Trigonal PdCo2PtSn2 from first principles

This crystal was modelled from PdCo2NiGe2 (P3m1; itself made from Co2Ge by substitution) by replacing Ni by Pt, then replacing Ge by Sn.

How was it computed?
Our DFT code relaxed the cell in r2SCAN, with our DFT code's soft PAW datasets, plane waves to 500 eV, Gaussian smearing of 0.1 eV. A copy was also relaxed with PBEsol (our DFT code).

Computing times, on virtual CPUs of a shared AMD EPYC server
Method | k-points | One run
r2SCAN (our DFT code) | 11×11×7 | 1.7 min on 2 CPUs
PBEsol (our DFT code) | 11×11×7 | 2 min on 1 CPU
HLE17 (VASP) | 11×11×7 | not given
r2SCAN+rVV10 (our DFT code) | 11×11×7 | 1.8 min on 1 CPU
PBEsol+DMFT (w2dynamics) | 12×12×8 | not given
One run is the wall time to compute the 6-atom cell from scratch, at fixed geometry with those k-points, plus any analysis of its bands, orbitals and charges, which differs between methods. DMFT's k-points and times are for primitive cells, which can have fewer atoms, and one run covers its bands and all the iterations of its loop.

r2SCAN tends to overstate a metal's moments. Bulk PdCo2PtSn2 was computed with parallel spins. At its relaxed geometry under PBEsol, one antiparallel start ends within 15 meV per magnetic atom, so the true order is left open. That test may not hold for r2SCAN, which finds much larger moments.

Where are the atoms?
data_PdCo2PtSn2
_symmetry_space_group_name_H-M 'P3m1'
_symmetry_Int_Tables_number 156
_cell_length_a 4.449
_cell_length_b 4.449
_cell_length_c 5.532
_cell_angle_alpha 90
_cell_angle_beta 90
_cell_angle_gamma 120
loop_
_atom_site_label
_atom_site_fract_x
_atom_site_fract_y
_atom_site_fract_z
Co1 0.6667 0.3333 0.2344
Co2 0 0 0.4957
Pt1 0.3333 0.6667 0.7705
Sn1 0.3333 0.6667 0.2686
Sn2 0.6667 0.3333 0.7151
Pd1 0 0 0.0157

What does the calculation predict?
Method | Formation energy (eV/atom) | Spin moment per atom (μB) | Volume per atom (Å³) | Bulk modulus (GPa)
r2SCAN | −0.072 | 0.50 | 15.81 | 122
PBEsol | −0.132 | 0.30 | 15.16 | 165

It has no band gap in r2SCAN. LDA in the program VASP disagrees on the spin moment per atom, giving 0.05 μB. The hybrid HSE12s in our DFT code has no result, as it relaxes the crystal to another structure. The hybrid HSE06 in our DFT code has no result, as it relaxes the crystal to another structure. Dynamical mean-field theory (PBEsol+DMFT in w2dynamics; U = 7.3 eV and J = 0.88 eV on Co d; U = 5.1 eV and J = 0.7 eV on Pd d) describes the paramagnet at 600 K. Such results depend on U and J. The paramagnet is a Fermi liquid. It has a mass enhancement of 2.3 and unscreened d moments of up to 0.9 μB.

What is known of its stability?
At 0 K, PBEsol finds no imaginary vibration at the zone centre.